Relaxed structures: SrIr2B2

Biaxial strain was applied to SrIr2B2 in the (001) plane. Positive strain is tensile. The atoms and the rest of the lattice relaxed, so that the only stress is the imposed one.

SrIr2B2 (Fddd), relaxed in r2SCAN (VASP):
{"group": "Fddd", "origin": 2, "cell": {"a": 6.067, "b": 9.436, "c": 10.742}, "sites": [["B", "16f", 0.125, 0.2989, 0.125], ["Ir", "16g", 0.125, 0.125, 0.2559], ["Sr", "8b", 0.125, 0.125, 0.625]]}

SrIr2B2 (Fddd), relaxed in PBEsol (VASP):
{"group": "Fddd", "origin": 2, "cell": {"a": 6.038, "b": 9.363, "c": 10.699}, "sites": [["B", "16f", 0.125, 0.3, 0.125], ["Ir", "16g", 0.125, 0.125, 0.2553], ["Sr", "8b", 0.125, 0.125, 0.625]]}

SrIr2B2 (Fddd), +1.5% biaxial strain in the (001) plane, relaxed in r2SCAN (VASP):
{"group": "Fddd", "origin": 2, "cell": {"a": 6.158, "b": 9.577, "c": 10.576}, "sites": [["B", "16f", 0.125, 0.2987, 0.125], ["Ir", "16g", 0.125, 0.125, 0.257], ["Sr", "8b", 0.125, 0.125, 0.625]]}

SrIr2B2 (Fddd), +1.5% biaxial strain in the (001) plane, relaxed in PBEsol (VASP):
{"group": "Fddd", "origin": 2, "cell": {"a": 6.128, "b": 9.503, "c": 10.531}, "sites": [["B", "16f", 0.125, 0.2997, 0.125], ["Ir", "16g", 0.125, 0.125, 0.2565], ["Sr", "8b", 0.125, 0.125, 0.625]]}

SrIr2B2 (Fddd), +3% biaxial strain in the (001) plane, relaxed in r2SCAN (VASP):
{"group": "Fddd", "origin": 2, "cell": {"a": 6.249, "b": 9.719, "c": 10.417}, "sites": [["B", "16f", 0.125, 0.2985, 0.125], ["Ir", "16g", 0.125, 0.125, 0.2582], ["Sr", "8b", 0.125, 0.125, 0.625]]}

SrIr2B2 (Fddd), +3% biaxial strain in the (001) plane, relaxed in PBEsol (VASP):
{"group": "Fddd", "origin": 2, "cell": {"a": 6.219, "b": 9.644, "c": 10.368}, "sites": [["B", "16f", 0.125, 0.2994, 0.125], ["Ir", "16g", 0.125, 0.125, 0.2577], ["Sr", "8b", 0.125, 0.125, 0.625]]}

SrIr2B2 (Fddd), +4.5% biaxial strain in the (001) plane, relaxed in r2SCAN (VASP):
{"group": "Fddd", "origin": 2, "cell": {"a": 6.34, "b": 9.86, "c": 10.263}, "sites": [["B", "16f", 0.125, 0.2982, 0.125], ["Ir", "16g", 0.125, 0.125, 0.2595], ["Sr", "8b", 0.125, 0.125, 0.625]]}

SrIr2B2 (Fddd), +4.5% biaxial strain in the (001) plane, relaxed in PBEsol (VASP):
{"group": "Fddd", "origin": 2, "cell": {"a": 6.309, "b": 9.784, "c": 10.21}, "sites": [["B", "16f", 0.125, 0.299, 0.125], ["Ir", "16g", 0.125, 0.125, 0.2591], ["Sr", "8b", 0.125, 0.125, 0.625]]}

SrIr2B2 (Fddd), +4.5% biaxial strain in the (001) plane, other dimensions held, relaxed in r2SCAN (VASP):
{"group": "Fddd", "origin": 2, "cell": {"a": 6.34, "b": 9.86, "c": 10.743}, "sites": [["B", "16f", 0.125, 0.296, 0.125], ["Ir", "16g", 0.125, 0.125, 0.2573], ["Sr", "8b", 0.125, 0.125, 0.625]]}

SrIr2B2 (Fddd), +4.5% biaxial strain in the (001) plane, other dimensions held, relaxed in PBEsol (VASP):
{"group": "Fddd", "origin": 2, "cell": {"a": 6.309, "b": 9.784, "c": 10.699}, "sites": [["B", "16f", 0.125, 0.2968, 0.125], ["Ir", "16g", 0.125, 0.125, 0.2569], ["Sr", "8b", 0.125, 0.125, 0.625]]}
